Relaxed structures: Bi2O3

Biaxial strain was applied to Bi2O3 in the (001) plane. Positive strain is tensile. The atoms and the rest of the lattice relaxed, so that the only stress is the imposed one.

Bi2O3 (P21/c), -0.8% biaxial strain in the (001) plane, relaxed in r2SCAN:
{"group": "P2_1/c", "cell": {"a": 5.821, "b": 8.158, "c": 7.526, "beta": 112.57}, "sites": [["Bi", "4e", 0.0237, 0.1842, 0.3639], ["Bi", "4e", 0.4595, 0.543, 0.7234], ["O", "4e", 0.2338, 0.5285, 0.9916], ["O", "4e", 0.2627, 0.5485, 0.3726], ["O", "4e", 0.278, 0.1989, 0.209]]}

Bi2O3 (P21/c), -0.8% biaxial strain in the (001) plane, relaxed in PBEsol:
{"group": "P2_1/c", "cell": {"a": 5.806, "b": 8.032, "c": 7.44, "beta": 112.05}, "sites": [["Bi", "4e", 0.0215, 0.1886, 0.3683], ["Bi", "4e", 0.4597, 0.5449, 0.7238], ["O", "4e", 0.2319, 0.5321, 0.9881], ["O", "4e", 0.2621, 0.5511, 0.3756], ["O", "4e", 0.2772, 0.205, 0.2072]]}

Bi2O3 (P21/c), +0.8% biaxial strain in the (001) plane, relaxed in r2SCAN:
{"group": "P2_1/c", "cell": {"a": 5.915, "b": 8.289, "c": 7.504, "beta": 113.26}, "sites": [["Bi", "4e", 0.0241, 0.1802, 0.3611], ["Bi", "4e", 0.458, 0.5406, 0.7226], ["O", "4e", 0.2305, 0.529, 0.9905], ["O", "4e", 0.2673, 0.5473, 0.3734], ["O", "4e", 0.2759, 0.1938, 0.208]]}

Bi2O3 (P21/c), +0.8% biaxial strain in the (001) plane, relaxed in PBEsol:
{"group": "P2_1/c", "cell": {"a": 5.9, "b": 8.161, "c": 7.408, "beta": 112.72}, "sites": [["Bi", "4e", 0.0223, 0.1852, 0.3659], ["Bi", "4e", 0.4593, 0.5423, 0.7238], ["O", "4e", 0.2278, 0.5323, 0.9862], ["O", "4e", 0.2665, 0.5504, 0.3762], ["O", "4e", 0.2774, 0.2021, 0.2077]]}

Bi2O3 (P21/c), +1.6% biaxial strain in the (001) plane, relaxed in r2SCAN:
{"group": "P2_1/c", "cell": {"a": 5.963, "b": 8.355, "c": 7.495, "beta": 113.58}, "sites": [["Bi", "4e", 0.0242, 0.1781, 0.36], ["Bi", "4e", 0.4573, 0.5393, 0.7222], ["O", "4e", 0.2288, 0.5294, 0.99], ["O", "4e", 0.2697, 0.5472, 0.3738], ["O", "4e", 0.2744, 0.1913, 0.2073]]}

Bi2O3 (P21/c), +1.6% biaxial strain in the (001) plane, relaxed in PBEsol:
{"group": "P2_1/c", "cell": {"a": 5.947, "b": 8.226, "c": 7.394, "beta": 113.01}, "sites": [["Bi", "4e", 0.0226, 0.1835, 0.365], ["Bi", "4e", 0.4589, 0.5407, 0.7237], ["O", "4e", 0.2258, 0.5326, 0.9853], ["O", "4e", 0.269, 0.5506, 0.3765], ["O", "4e", 0.2769, 0.2004, 0.2077]]}

Bi2O3 (P21/c), +1.6% biaxial strain in the (001) plane, other dimensions held, relaxed in r2SCAN:
{"group": "P2_1/c", "cell": {"a": 5.962, "b": 8.355, "c": 7.532, "beta": 113.25}, "sites": [["Bi", "4e", 0.0244, 0.1778, 0.3599], ["Bi", "4e", 0.4588, 0.5391, 0.7225], ["O", "4e", 0.23, 0.5285, 0.9914], ["O", "4e", 0.2692, 0.5481, 0.3736], ["O", "4e", 0.2741, 0.1907, 0.2073]]}

Bi2O3 (P21/c), +1.6% biaxial strain in the (001) plane, other dimensions held, relaxed in PBEsol:
{"group": "P2_1/c", "cell": {"a": 5.947, "b": 8.226, "c": 7.44, "beta": 112.7}, "sites": [["Bi", "4e", 0.023, 0.183, 0.365], ["Bi", "4e", 0.4601, 0.5404, 0.7236], ["O", "4e", 0.2274, 0.5317, 0.9871], ["O", "4e", 0.2687, 0.5518, 0.3763], ["O", "4e", 0.2761, 0.1999, 0.2073]]}
